Relaxed structures: Mg2Ag3In3

In Mg2Ag3In3, every Mg atom was replaced by Al, Zn or Cd. Each began in the structure of Mg2Ag3In3, and the atoms and the lattice relaxed within its symmetry.

Al2Ag3In3 (P-6m2), held on the lattice of Mg2Ag3In3, relaxed in PBE (VASP):
{"group": "P-6m2", "cell": {"a": 6.369, "c": 4.775}, "sites": [["Ag", "3k", 0.1788, 0.3576, 0.5], ["Al", "1c", "1/3", "2/3", 0], ["Al", "1f", "2/3", "1/3", 0.5], ["In", "3j", 0.3303, 0.1651, 0]]}
